Relaxed structures: InGaAsSb

In InGaAsSb, every Sb atom was replaced by P or Bi. Each began in the structure of InGaAsSb, and the atoms and the lattice relaxed within its symmetry.

InGaAsP (Pmm2), relaxed in PBE (VASP):
{"group": "Pmm2", "cell": {"a": 4.11, "b": 4.138, "c": 5.884}, "sites": [["As", "1c", 0.5, 0, 0.7294], ["Ga", "1d", 0.5, 0.5, 0.4918], ["In", "1a", 0, 0, 0.0095], ["P", "1b", 0, 0.5, 0.2693]]}

InGaAsBi (Pmm2), held on the lattice of InGaAsSb, relaxed in PBE (VASP):
{"group": "Pmm2", "cell": {"a": 4.361, "b": 4.398, "c": 6.227}, "sites": [["As", "1b", 0, 0.5, 0.2666], ["Bi", "1c", 0.5, 0, 0.7306], ["Ga", "1d", 0.5, 0.5, 0.4769], ["In", "1a", 0, 0, 0.0259]]}
